Relaxed structures: Al2PAs

In Al2PAs, one As atom in 6 (site 3 of 3) was replaced by Sb or Te. All runs used one cell of 24 atoms, in which the atoms and the lattice relaxed.

Al2PAs (Pmm2), relaxed in r2SCAN:
{"group": "Pmm2", "cell": {"a": 3.944, "b": 3.944, "c": 16.728}, "sites": [["Al", "1a", 0, 0, 0.0047], ["Al", "1a", 0, 0, 0.3267], ["Al", "1a", 0, 0, 0.6713], ["Al", "1d", 0.5, 0.5, 0.1657], ["Al", "1d", 0.5, 0.5, 0.499], ["Al", "1d", 0.5, 0.5, 0.8326], ["As", "1b", 0, 0.5, 0.5852], ["As", "1b", 0, 0.5, 0.9186], ["As", "1c", 0.5, 0, 0.4129], ["P", "1b", 0, 0.5, 0.2462], ["P", "1c", 0.5, 0, 0.0852], ["P", "1c", 0.5, 0, 0.7519]]}

Sb substituting for As (site 3 of 3) in Al2PAs (Pmm2), 1 in 6, relaxed in r2SCAN:
24
Lattice="-3.973 3.9729 0 3.973 3.9729 0 0 -3.9729 -16.8437" pbc="T T T"
Al 0 -3.885 -16.67
Al 0 -0.088 -16.67
P -1.986 0 -15.33
P 1.986 0 -15.33
Al -1.963 1.986 -13.993
Al 1.963 1.986 -13.993
P 0 -1.986 -12.678
P 0 1.986 -12.638
Al 0 -0.011 -11.321
Al 0 3.984 -11.321
As -1.986 0 -9.89
As 1.986 0 -9.89
Al -1.974 1.986 -8.458
Al 1.974 1.986 -8.458
As 0 1.986 -7.004
As 0 5.959 -7.049
Al 0 -0.025 -5.596
Al 0 3.998 -5.596
P -1.986 3.973 -4.256
P 1.986 3.973 -4.256
Al -1.898 1.986 -2.915
Al 1.898 1.986 -2.915
As 0 1.986 -1.37
Sb 0 5.959 -1.371

Sb substituting for As (site 3 of 3) in Al2PAs (Pmm2), 1 in 6, relaxed in PBEsol:
24
Lattice="-3.9682 3.9681 0 3.9682 3.9681 0 0 -3.9681 -16.8152" pbc="T T T"
Al 0 -3.879 -16.637
Al 0 -0.089 -16.637
P -1.984 0 -15.303
P 1.984 0 -15.303
Al -1.959 1.984 -13.971
Al 1.959 1.984 -13.971
P 0 -1.984 -12.665
P 0 1.984 -12.617
Al 0 -0.014 -11.309
Al 0 3.982 -11.309
As -1.984 0 -9.877
As 1.984 0 -9.877
Al -1.968 1.984 -8.445
Al 1.968 1.984 -8.445
As 0 1.984 -6.985
As 0 5.952 -7.039
Al 0 -0.028 -5.581
Al 0 3.996 -5.581
P -1.984 3.968 -4.246
P 1.984 3.968 -4.246
Al -1.895 1.984 -2.91
Al 1.895 1.984 -2.91
As 0 1.984 -1.366
Sb 0 5.952 -1.367

Te substituting for As (site 3 of 3) in Al2PAs (Pmm2), 1 in 6, relaxed in r2SCAN:
24
Lattice="-3.9599 3.9604 0 3.9599 3.9604 0 0 -3.9604 -16.8719" pbc="T T T"
Al 0 -3.803 -16.624
Al 0 -0.157 -16.624
P -1.98 0 -15.358
P 1.98 0 -15.358
Al -1.973 1.98 -14.005
Al 1.973 1.98 -14.005
P 0 -1.98 -12.687
P 0 1.98 -12.672
Al 0 -0.005 -11.338
Al 0 3.965 -11.338
As -1.98 0 -9.906
As 1.98 0 -9.906
Al -1.976 1.98 -8.476
Al 1.976 1.98 -8.476
As 0 1.98 -7.03
As 0 5.941 -7.045
Al 0 -0.006 -5.611
Al 0 3.967 -5.611
P -1.98 3.96 -4.261
P 1.98 3.96 -4.261
Al -1.811 1.98 -2.999
Al 1.811 1.98 -2.999
As 0 1.98 -1.368
Te 0 5.941 -1.378

Te substituting for As (site 3 of 3) in Al2PAs (Pmm2), 1 in 6, relaxed in PBEsol:
24
Lattice="-3.9545 3.954 0 3.9545 3.954 0 0 -3.954 -16.8452" pbc="T T T"
Al 0 -3.797 -16.595
Al 0 -0.157 -16.595
P -1.977 0 -15.331
P 1.977 0 -15.331
Al -1.969 1.977 -13.984
Al 1.969 1.977 -13.984
P 0 -1.977 -12.672
P 0 1.977 -12.654
Al 0 -0.006 -11.326
Al 0 3.96 -11.326
As -1.977 0 -9.894
As 1.977 0 -9.894
Al -1.971 1.977 -8.464
Al 1.971 1.977 -8.464
As 0 1.977 -7.015
As 0 5.931 -7.036
Al 0 -0.009 -5.597
Al 0 3.963 -5.597
P -1.977 3.954 -4.254
P 1.977 3.954 -4.254
Al -1.814 1.977 -2.992
Al 1.814 1.977 -2.992
As 0 1.977 -1.367
Te 0 5.931 -1.372
